Relaxed structures: AgLi5AlSn

In AgLi5AlSn, one Ag atom in 4 was replaced by Mg, In or Pb. All runs used one cell of 32 atoms, in which the atoms and the lattice relaxed.

Mg substituting for Ag in AgLi5AlSn (R3m), 1 in 4, relaxed in PBEsol (GPAW):
{"group": "R3m", "cell": {"a": 9.172, "c": 22.534}, "sites": [["Ag", "9b", 0.1667, 0.3334, 0.2134], ["Al", "3a", 0, 0, 0.003], ["Al", "9b", 0.1672, 0.3344, 0.331], ["Li", "3a", 0, 0, 0.1257], ["Li", "3a", 0, 0, 0.2485], ["Li", "3a", 0, 0, 0.3748], ["Li", "3a", 0, 0, 0.6227], ["Li", "3a", 0, 0, 0.7459], ["Li", "9b", 0.0005, 0.5002, 0.1243], ["Li", "9b", 0.0026, 0.5013, 0.7525], ["Li", "9b", 0.0127, 0.5064, 0.2498], ["Li", "9b", 0.1668, 0.3335, 0.9565], ["Li", "9b", 0.1673, 0.3345, 0.708], ["Mg", "3a", 0, 0, 0.8778], ["Sn", "3a", 0, 0, 0.4998], ["Sn", "9b", 0.1694, 0.3388, 0.8318]]}

In substituting for Ag in AgLi5AlSn (R3m), 1 in 4, relaxed in PBEsol (GPAW):
{"group": "R3m", "cell": {"a": 9.17, "c": 22.507}, "sites": [["Ag", "9b", 0.1668, 0.3336, 0.2133], ["Al", "3a", 0, 0, 0.0044], ["Al", "9b", 0.0003, 0.5001, 0.9977], ["In", "3a", 0, 0, 0.8821], ["Li", "3a", 0, 0, 0.1249], ["Li", "3a", 0, 0, 0.2495], ["Li", "3a", 0, 0, 0.375], ["Li", "3a", 0, 0, 0.6233], ["Li", "3a", 0, 0, 0.7485], ["Li", "9b", 0.0011, 0.5005, 0.6228], ["Li", "9b", 0.0011, 0.5006, 0.3743], ["Li", "9b", 0.0014, 0.5007, 0.1241], ["Li", "9b", 0.0137, 0.5068, 0.2497], ["Li", "9b", 0.167, 0.334, 0.0847], ["Sn", "3a", 0, 0, 0.4997], ["Sn", "9b", 0.1702, 0.3404, 0.8309]]}

Pb substituting for Ag in AgLi5AlSn (R3m), 1 in 4, relaxed in PBEsol (GPAW):
{"group": "R3m", "cell": {"a": 9.223, "c": 22.532}, "sites": [["Ag", "9b", 0.1667, 0.3334, 0.4535], ["Al", "3a", 0, 0, 0.992], ["Al", "9b", 0.0005, 0.5002, 0.0024], ["Li", "3a", 0, 0, 0.2524], ["Li", "3a", 0, 0, 0.3758], ["Li", "3a", 0, 0, 0.6254], ["Li", "3a", 0, 0, 0.7503], ["Li", "3a", 0, 0, 0.8746], ["Li", "9b", 0.0018, 0.5009, 0.249], ["Li", "9b", 0.0022, 0.5011, 0.3767], ["Li", "9b", 0.1679, 0.3359, 0.2097], ["Li", "9b", 0.1683, 0.3365, 0.9596], ["Li", "9b", 0.1769, 0.3537, 0.0832], ["Pb", "3a", 0, 0, 0.1162], ["Sn", "3a", 0, 0, 0.5001], ["Sn", "9b", 0.0134, 0.5067, 0.5036]]}
